Relaxed structures: NaY2AgSe4

Hydrostatic pressure was applied to NaY2AgSe4. The atoms and the lattice relaxed at each pressure.

NaY2AgSe4 (P2/m), at 1 GPa, relaxed in r2SCAN:
{"group": "P2/m", "cell": {"a": 7.078, "b": 4.112, "c": 7.113, "beta": 109.87}, "sites": [["Ag", "1f", 0, 0.5, 0.5], ["Na", "1a", 0, 0, 0], ["Se", "2m", 0.2582, 0, 0.7506], ["Se", "2n", 0.2617, 0.5, 0.2538], ["Y", "1e", 0.5, 0.5, 0], ["Y", "1g", 0.5, 0, 0.5]]}

NaY2AgSe4 (P2/m), at 1 GPa, relaxed in PBEsol:
{"group": "P2/m", "cell": {"a": 6.966, "b": 4.072, "c": 7.033, "beta": 110.23}, "sites": [["Ag", "1f", 0, 0.5, 0.5], ["Na", "1a", 0, 0, 0], ["Se", "2m", 0.2541, 0, 0.7473], ["Se", "2n", 0.2597, 0.5, 0.2532], ["Y", "1e", 0.5, 0.5, 0], ["Y", "1g", 0.5, 0, 0.5]]}

NaY2AgSe4 (P2/m), at 2 GPa, relaxed in r2SCAN:
{"group": "P2/m", "cell": {"a": 7.023, "b": 4.095, "c": 7.08, "beta": 109.96}, "sites": [["Ag", "1f", 0, 0.5, 0.5], ["Na", "1a", 0, 0, 0], ["Se", "2m", 0.2566, 0, 0.7501], ["Se", "2n", 0.26, 0.5, 0.253], ["Y", "1e", 0.5, 0.5, 0], ["Y", "1g", 0.5, 0, 0.5]]}

NaY2AgSe4 (P2/m), at 2 GPa, relaxed in PBEsol:
{"group": "P2/m", "cell": {"a": 6.909, "b": 4.056, "c": 7.003, "beta": 110.27}, "sites": [["Ag", "1f", 0, 0.5, 0.5], ["Na", "1a", 0, 0, 0], ["Se", "2m", 0.2527, 0, 0.7472], ["Se", "2n", 0.258, 0.5, 0.2527], ["Y", "1e", 0.5, 0.5, 0], ["Y", "1g", 0.5, 0, 0.5]]}

NaY2AgSe4 (P2/m), at 3 GPa, relaxed in r2SCAN:
{"group": "P2/m", "cell": {"a": 6.968, "b": 4.079, "c": 7.051, "beta": 109.99}, "sites": [["Ag", "1f", 0, 0.5, 0.5], ["Na", "1a", 0, 0, 0], ["Se", "2m", 0.2553, 0, 0.7501], ["Se", "2n", 0.2584, 0.5, 0.2525], ["Y", "1e", 0.5, 0.5, 0], ["Y", "1g", 0.5, 0, 0.5]]}

NaY2AgSe4 (P2/m), at 3 GPa, relaxed in PBEsol:
{"group": "P2/m", "cell": {"a": 6.858, "b": 4.042, "c": 6.975, "beta": 110.31}, "sites": [["Ag", "1f", 0, 0.5, 0.5], ["Na", "1a", 0, 0, 0], ["Se", "2m", 0.2515, 0, 0.7472], ["Se", "2n", 0.2565, 0.5, 0.2521], ["Y", "1e", 0.5, 0.5, 0], ["Y", "1g", 0.5, 0, 0.5]]}

NaY2AgSe4 (P2/m), at 4 GPa, relaxed in r2SCAN:
{"group": "P2/m", "cell": {"a": 6.919, "b": 4.064, "c": 7.024, "beta": 110.05}, "sites": [["Ag", "1f", 0, 0.5, 0.5], ["Na", "1a", 0, 0, 0], ["Se", "2m", 0.2541, 0, 0.7499], ["Se", "2n", 0.257, 0.5, 0.2519], ["Y", "1e", 0.5, 0.5, 0], ["Y", "1g", 0.5, 0, 0.5]]}

NaY2AgSe4 (P2/m), at 4 GPa, relaxed in PBEsol:
{"group": "P2/m", "cell": {"a": 6.81, "b": 4.028, "c": 6.949, "beta": 110.36}, "sites": [["Ag", "1f", 0, 0.5, 0.5], ["Na", "1a", 0, 0, 0], ["Se", "2m", 0.2504, 0, 0.7472], ["Se", "2n", 0.2552, 0.5, 0.2516], ["Y", "1e", 0.5, 0.5, 0], ["Y", "1g", 0.5, 0, 0.5]]}
